Computed properties of TiIrO4 (Pmn21)

The starting structure is that of IrO2 (P4_2/mnm), with 1/2 of the Ir replaced by Ti in one ordered arrangement.

Method
Our DFT code relaxed the cell in r2SCAN, with our DFT code's soft PAW datasets, plane waves to 500 eV, Gaussian smearing of 0.1 eV. That geometry also served for the hybrid HSE06 (our DFT code). A copy was also relaxed with the machine-learned potential MACE-MPA-0.

Computing times, on virtual CPUs of a shared AMD EPYC server
Method | k-points | One run
r2SCAN (our DFT code) | 11×4×7 | 77 s on 1 CPU
r2SCAN (VASP) | 11×4×7 | not given
r2SCAN (our DFT code, second run) | 11×4×7 | 60 s on 1 CPU
OFR2 (VASP) | 11×4×7 | not given
HSE06 (our DFT code) | 10×4×7 | 93 s on 6 CPUs
MACE-MPA-0 | n/a | under 1 s on 1 CPU
One run is the wall time to compute the 12-atom cell from scratch, at fixed geometry with those k-points, plus any analysis of its bands, orbitals and charges, which differs between methods.

HSE06 tends to make a metal's bands too wide and its moments too large, so a GGA is often nearer to measurement. The density of states is a broadened average over interpolated bands, and can be 20% or more from the value at the Fermi level itself.

Structure
{"space_group": "Pmn21 (No. 31)", "abc_angstrom": [3.066, 9.126, 4.531], "angles": [90, 90, 90], "sites": [["O", "2a", 0, 0.5279, 0.3043], ["O", "2a", 0, 0.2212, 0.6963], ["O", "2a", 0, 0.7207, 0.698], ["O", "2a", 0, 0.0313, 0.3035], ["Ti", "2a", 0, 0.8763, 0.9986], ["Ir", "2a", 0, 0.3772, 0.9993]]}

Stability
At 0 K, PBEsol in our DFT code finds no imaginary vibration at the zone centre, though MACE-MPA-0 finds it unstable, with imaginary vibration at the zone centre (down to 137i cm⁻¹).

Properties
Formation energy (eV/atom): r2SCAN gives −2.095, MACE-MPA-0 gives −2.006
Volume per atom (Å³): r2SCAN gives 10.56, MACE-MPA-0 gives 10.93
Density of states within 0.4 eV of E_F (states/eV per atom): r2SCAN gives 0.31, HSE06 gives 0.24

It has no band gap in r2SCAN, and the states at the Fermi level are mainly Ir d and O p. It has none in HSE06 either.